Relaxed structures: Mg2CdZnS4

Hydrostatic pressure was applied to Mg2CdZnS4. The atoms and the lattice relaxed at each pressure.

Mg2CdZnS4 (P4mm), at 1.5 GPa, relaxed in PBEsol (VASP):
{"group": "P4mm", "cell": {"a": 3.665, "c": 10.363}, "sites": [["Cd", "1b", 0.5, 0.5, 0.7518], ["Mg", "1a", 0, 0, 0.4973], ["Mg", "1b", 0.5, 0.5, 0.2471], ["S", "1a", 0, 0, 0.2453], ["S", "1a", 0, 0, 0.7554], ["S", "1b", 0.5, 0.5, 0.0052], ["S", "1b", 0.5, 0.5, 0.493], ["Zn", "1a", 0, 0, 0.005]]}

Mg2CdZnS4 (P4mm), at 3 GPa, relaxed in PBEsol (VASP):
{"group": "P4mm", "cell": {"a": 3.646, "c": 10.308}, "sites": [["Cd", "1b", 0.5, 0.5, 0.7514], ["Mg", "1a", 0, 0, 0.4974], ["Mg", "1b", 0.5, 0.5, 0.2472], ["S", "1a", 0, 0, 0.2455], ["S", "1a", 0, 0, 0.7554], ["S", "1b", 0.5, 0.5, 0.0052], ["S", "1b", 0.5, 0.5, 0.493], ["Zn", "1a", 0, 0, 0.0049]]}

Mg2CdZnS4 (P4mm), at 4.5 GPa, relaxed in PBEsol (VASP):
{"group": "P4mm", "cell": {"a": 3.627, "c": 10.258}, "sites": [["Cd", "1b", 0.5, 0.5, 0.7512], ["Mg", "1a", 0, 0, 0.4975], ["Mg", "1b", 0.5, 0.5, 0.2474], ["S", "1a", 0, 0, 0.2457], ["S", "1a", 0, 0, 0.7551], ["S", "1b", 0.5, 0.5, 0.0053], ["S", "1b", 0.5, 0.5, 0.4929], ["Zn", "1a", 0, 0, 0.005]]}
